Relaxed structures: BaY2O4

In BaY2O4, a fraction x of the Ba atoms was replaced by Ca. Every composition used one cell of 14 atoms with 2 of these sites, and the atoms and the lattice relaxed.

BaY2O4 (Fd-3m), relaxed in HSE06 (our DFT code):
{"group": "Fd-3m", "origin": 2, "cell": {"a": 9.933}, "sites": [["Ba", "8a", 0.125, 0.125, 0.125], ["O", "32e", 0.0205, 0.0205, 0.7295], ["Y", "16d", 0, 0, 0.5]]}

BaY2O4 (Fd-3m), relaxed in PBEsol (our DFT code):
{"group": "Fd-3m", "origin": 2, "cell": {"a": 9.883}, "sites": [["Ba", "8a", 0.125, 0.125, 0.125], ["O", "32e", 0.0204, 0.0204, 0.7296], ["Y", "16d", 0, 0, 0.5]]}

BaY2O4 (Fd-3m), relaxed in AM05 (VASP):
{"group": "Fd-3m", "origin": 2, "cell": {"a": 9.9}, "sites": [["Ba", "8a", 0.125, 0.125, 0.125], ["O", "32e", 0.0204, 0.0204, 0.7296], ["Y", "16d", 0, 0, 0.5]]}

BaY2O4 (Fd-3m), relaxed in WC (SIESTA):
{"group": "Fd-3m", "origin": 2, "cell": {"a": 9.914}, "sites": [["Ba", "8a", 0.125, 0.125, 0.125], ["O", "32e", 0.0207, 0.0207, 0.7293], ["Y", "16d", 0, 0, 0.5]]}

BaCaY4O8 (F-43m), relaxed in AM05 (VASP):
{"group": "F-43m", "cell": {"a": 9.738}, "sites": [["Ba", "4b", 0, 0, 0.5], ["Ca", "4c", 0.25, 0.25, 0.25], ["O", "16e", 0.112, 0.112, 0.112], ["O", "16e", 0.1457, 0.1457, 0.6457], ["Y", "16e", 0.1254, 0.1254, 0.8746]]}

BaCaY4O8 (F-43m), relaxed in WC (SIESTA):
{"group": "F-43m", "cell": {"a": 9.75}, "sites": [["Ba", "4b", 0, 0, 0.5], ["Ca", "4c", 0.25, 0.25, 0.25], ["O", "16e", 0.112, 0.112, 0.112], ["O", "16e", 0.146, 0.146, 0.646], ["Y", "16e", 0.1254, 0.1254, 0.8746]]}

CaY2O4 (Fd-3m), relaxed in AM05 (VASP):
{"group": "Fd-3m", "origin": 2, "cell": {"a": 9.561}, "sites": [["Ca", "8a", 0.125, 0.125, 0.125], ["O", "32e", 0.0131, 0.0131, 0.7369], ["Y", "16d", 0, 0, 0.5]]}
